Relaxed structures: Sb2SSeTe

Sheets with different numbers of (100) layers were taken from layered Sb2SSeTe, stacked as in the bulk. Indices refer to the conventional cell of the ordered crystal (C2/m). On the hexagonal axes of the simpler crystal in which Se and Te aren't told apart, (100) is of the type {0001}. Each sheet stands free in vacuum, and its atoms and in-plane lattice relaxed.

Sb2SSeTe (C2/m), relaxed in rVV10 (our DFT code):
{"group": "C2/m", "cell": {"a": 19.692, "b": 4.155, "c": 7.195, "beta": 95.92}, "sites": [["S", "2a", 0, 0, 0], ["S", "2d", 0, 0.5, 0.5], ["Sb", "4i", 0.0892, 0.5, 0.1861], ["Sb", "4i", 0.0893, 0, 0.6948], ["Se", "4i", 0.169, 0.5, 0.8835], ["Te", "4i", 0.1812, 0, 0.38]]}

Sb2SSeTe (C2/m), relaxed in LDA (CP2K):
{"group": "C2/m", "cell": {"a": 19.102, "b": 4.042, "c": 6.999, "beta": 95.82}, "sites": [["S", "2a", 0, 0, 0], ["S", "2d", 0, 0.5, 0.5], ["Sb", "4i", 0.0883, 0.5, 0.1857], ["Sb", "4i", 0.0888, 0, 0.6939], ["Se", "4i", 0.1695, 0.5, 0.8828], ["Te", "4i", 0.1822, 0, 0.379]]}

A sheet of Sb2SSeTe (C2/m), 1 layer, relaxed in r2SCAN+D3(BJ) (our DFT code):
10
Lattice="7.0152 0 0 0 4.0611 0 0 0 20.0976" pbc="T T F"
Te 4.69 0 6.532
Se 1.181 2.031 6.817
Sb 5.886 2.031 8.299
Sb 2.325 0 8.356
S 0 0 10.049
S 3.508 2.031 10.049
Sb 4.69 0 11.741
Sb 1.129 2.031 11.798
Se 5.834 2.031 13.281
Te 2.325 0 13.566

A sheet of Sb2SSeTe (C2/m), 1 layer, relaxed in rVV10 (our DFT code):
10
Lattice="7.1409 0 0 0 4.1313 0 0 0 20.0976" pbc="T T F"
Te 4.773 0 6.462
Se 1.202 2.066 6.736
Sb 2.368 0 8.307
Sb 5.992 2.066 8.261
S 0 0 10.049
S 3.57 2.066 10.049
Sb 4.773 0 11.79
Sb 1.149 2.066 11.836
Se 5.939 2.066 13.362
Te 2.368 0 13.636

A sheet of Sb2SSeTe (C2/m), 1 layer, relaxed in LDA (CP2K):
10
Lattice="6.9468 0 0 0 4.023 0 0 0 20.0976" pbc="T T F"
Te 4.647 0 6.563
Se 1.17 2.011 6.832
Sb 5.828 2.011 8.339
Sb 2.304 0 8.373
S 0 0 10.049
S 3.473 2.011 10.049
Sb 4.643 0 11.725
Sb 1.119 2.011 11.759
Se 5.777 2.011 13.266
Te 2.299 0 13.535

A sheet of Sb2SSeTe (C2/m), 2 layers, relaxed in r2SCAN+D3(BJ) (our DFT code):
20
Lattice="7.0239 0 0 0 4.0648 0 0 0 29.8987" pbc="T T F"
Te 4.696 0 6.494
Se 1.193 2.032 6.78
Sb 2.336 0 8.307
Sb 5.892 2.032 8.263
S 7.015 0 10
S 3.536 2.032 10.009
Sb 4.706 0 11.701
Sb 1.128 2.032 11.73
Se 5.868 2.032 13.244
Te 2.312 0 13.498
Te 3.722 2.032 16.4
Se 0.166 0 16.655
Sb 4.906 0 18.169
Sb 1.328 2.032 18.198
S 2.497 0 19.89
S 6.043 2.032 19.899
Sb 0.142 0 21.636
Sb 3.698 2.032 21.591
Se 4.84 0 23.119
Te 1.338 2.032 23.405

A sheet of Sb2SSeTe (C2/m), 2 layers, relaxed in rVV10 (our DFT code):
20
Lattice="7.1663 0 0 0 4.1456 0 0 0 29.8987" pbc="T T F"
Te 4.8 0 6.456
Se 1.23 2.073 6.736
Sb 2.395 0 8.29
Sb 6.022 2.073 8.251
S 0.003 0 10.022
S 3.621 2.073 10.042
Sb 4.813 0 11.778
Sb 1.158 2.073 11.784
Se 6.005 2.073 13.355
Te 2.364 0 13.585
Te 3.792 2.073 16.314
Se 0.151 0 16.544
Sb 4.998 0 18.114
Sb 1.343 2.073 18.121
S 2.535 0 19.856
S 6.153 2.073 19.877
Sb 0.133 0 21.648
Sb 3.761 2.073 21.609
Se 4.925 0 23.163
Te 1.356 2.073 23.443

A sheet of Sb2SSeTe (C2/m), 2 layers, relaxed in LDA (CP2K):
20
Lattice="6.9705 0 0 0 4.0339 0 0 0 29.8987" pbc="T T F"
Te 4.656 0 6.694
Se 1.178 2.017 6.969
Sb 2.31 0 8.499
Sb 5.842 2.017 8.462
S 6.962 0 10.163
S 3.499 2.017 10.183
Sb 4.663 0 11.862
Sb 1.115 2.017 11.852
Se 5.823 2.017 13.407
Te 2.281 0 13.64
Te 3.706 2.017 16.259
Se 0.165 0 16.492
Sb 4.873 0 18.047
Sb 1.325 2.017 18.037
S 2.489 0 19.716
S 5.996 2.017 19.736
Sb 0.146 0 21.437
Sb 3.677 2.017 21.4
Se 4.81 0 22.929
Te 1.331 2.017 23.204

A sheet of Sb2SSeTe (C2/m), 3 layers, relaxed in r2SCAN+D3(BJ) (our DFT code):
30
Lattice="7.029 0 0 0 4.0673 0 0 0 39.6999" pbc="T T F"
Te 4.714 0 6.494
Se 1.212 2.034 6.779
Sb 2.355 0 8.301
Sb 5.912 2.034 8.262
S 0.003 0 9.995
S 3.56 2.034 10.002
Sb 4.729 0 11.688
Sb 1.145 2.034 11.721
Se 5.891 2.034 13.234
Te 2.329 0 13.486
Te 3.727 2.034 16.363
Se 0.175 0 16.617
Sb 4.908 0 18.134
Sb 1.336 2.034 18.148
S 2.523 0 19.85
S 6.038 2.034 19.85
Sb 0.139 0 21.566
Sb 3.711 2.034 21.552
Se 4.872 0 23.083
Te 1.32 2.034 23.337
Te 2.718 0 26.214
Se 6.184 2.034 26.466
Sb 0.318 0 28.011
Sb 3.902 2.034 27.979
S 5.044 0 29.705
S 1.487 2.034 29.698
Sb 2.692 0 31.399
Sb 6.164 2.034 31.438
Se 3.835 2.034 32.921
Te 0.333 0 33.206

A sheet of Sb2SSeTe (C2/m), 3 layers, relaxed in rVV10 (our DFT code):
30
Lattice="7.1804 0 0 0 4.1526 0 0 0 39.6999" pbc="T T F"
Te 4.823 0 6.5
Se 1.247 2.076 6.779
Sb 2.413 0 8.327
Sb 6.048 2.076 8.291
S 0.015 0 10.058
S 3.646 2.076 10.078
Sb 4.839 0 11.805
Sb 1.174 2.076 11.813
Se 6.034 2.076 13.381
Te 2.383 0 13.607
Te 3.812 2.076 16.305
Se 0.172 0 16.538
Sb 5.016 0 18.104
Sb 1.362 2.076 18.1
S 2.578 0 19.85
S 6.168 2.076 19.85
Sb 0.14 0 21.596
Sb 3.793 2.076 21.6
Se 4.983 0 23.162
Te 1.343 2.076 23.395
Te 2.773 0 26.093
Se 6.302 2.076 26.319
Sb 0.317 0 27.895
Sb 3.982 2.076 27.887
S 5.14 0 29.642
S 1.51 2.076 29.622
Sb 2.743 0 31.373
Sb 6.288 2.076 31.409
Se 3.908 2.076 32.921
Te 0.333 0 33.199

A sheet of Sb2SSeTe (C2/m), 3 layers, relaxed in LDA (CP2K):
30
Lattice="6.9787 0 0 0 4.0384 0 0 0 39.6999" pbc="T T F"
Te 4.657 0 6.839
Se 1.174 2.019 7.113
Sb 2.307 0 8.638
Sb 5.843 2.019 8.604
S 6.964 0 10.303
S 3.499 2.019 10.32
Sb 4.664 0 11.994
Sb 1.111 2.019 11.988
Se 5.825 2.019 13.538
Te 2.28 0 13.774
Te 3.706 2.019 16.379
Se 0.169 0 16.621
Sb 4.871 0 18.166
Sb 1.326 2.019 18.157
S 2.505 0 19.85
S 5.995 2.019 19.85
Sb 0.14 0 21.534
Sb 3.685 2.019 21.542
Se 4.842 0 23.079
Te 1.304 2.019 23.321
Te 2.731 0 25.926
Se 6.165 2.019 26.162
Sb 0.347 0 27.706
Sb 3.9 2.019 27.712
S 5.025 0 29.396
S 1.511 2.019 29.38
Sb 2.704 0 31.062
Sb 6.146 2.019 31.096
Se 3.837 2.019 32.587
Te 0.354 0 32.861
